Relaxed structures: Pt2SSe3

Biaxial strain was applied to a sheet of Pt2SSe3 in its plane. Positive strain is tensile. Only the atoms relaxed in the strained cells.

A sheet of Pt2SSe3, relaxed in PBE (Quantum ESPRESSO):
6
Lattice="6.4137 0 0 0 3.7024 0 0 0 15.6721" pbc="T T F"
Se 1.065 1.851 6.496
Se 4.281 0 6.569
Pt 0.025 0 7.85
Pt 3.183 1.851 7.859
S 2.13 0 9.033
Se 5.351 1.851 9.189

A sheet of Pt2SSe3, +1.2% biaxial strain in its plane, relaxed in PBE (Quantum ESPRESSO):
6
Lattice="6.4907 0 0 0 3.7468 0 0 0 15.6721" pbc="T T F"
Se 1.077 1.873 6.521
Se 4.332 0 6.594
Pt 0.025 0 7.849
Pt 3.221 1.873 7.858
S 2.154 0 9.01
Se 5.416 1.873 9.164

A sheet of Pt2SSe3, +1.2% biaxial strain in its plane, relaxed in PBEsol (VASP):
6
Lattice="6.4083 0 0 0 3.6989 0 0 0 15.6721" pbc="T T F"
Se 1.064 1.849 6.533
Se 4.277 0 6.604
Pt 0.024 0 7.85
Pt 3.18 1.849 7.859
S 2.128 0 8.998
Se 5.347 1.849 9.152

A sheet of Pt2SSe3, +2.4% biaxial strain in its plane, relaxed in PBE (Quantum ESPRESSO):
6
Lattice="6.5676 0 0 0 3.7912 0 0 0 15.6721" pbc="T T F"
Se 1.09 1.896 6.545
Se 4.383 0 6.619
Pt 0.025 0 7.848
Pt 3.26 1.896 7.857
S 2.179 0 8.987
Se 5.482 1.896 9.14

A sheet of Pt2SSe3, +2.4% biaxial strain in its plane, relaxed in PBEsol (VASP):
6
Lattice="6.4843 0 0 0 3.7427 0 0 0 15.6721" pbc="T T F"
Se 4.328 0 6.63
Se 1.076 1.871 6.558
Pt 0.025 0 7.849
Pt 3.218 1.871 7.858
S 2.152 0 8.974
Se 5.411 1.871 9.127

A sheet of Pt2SSe3, +4.8% biaxial strain in its plane, relaxed in PBE (Quantum ESPRESSO):
6
Lattice="6.7215 0 0 0 3.8801 0 0 0 15.6721" pbc="T T F"
Se 1.115 1.94 6.592
Se 4.486 0 6.668
Pt 0.026 0 7.847
Pt 3.337 1.94 7.856
S 2.228 0 8.941
Se 5.612 1.94 9.093

A sheet of Pt2SSe3, +4.8% biaxial strain in its plane, relaxed in PBEsol (VASP):
6
Lattice="6.6362 0 0 0 3.8304 0 0 0 15.6721" pbc="T T F"
Se 1.101 1.915 6.607
Se 4.429 0 6.681
Pt 0.025 0 7.847
Pt 3.294 1.915 7.857
S 2.201 0 8.926
Se 5.54 1.915 9.078
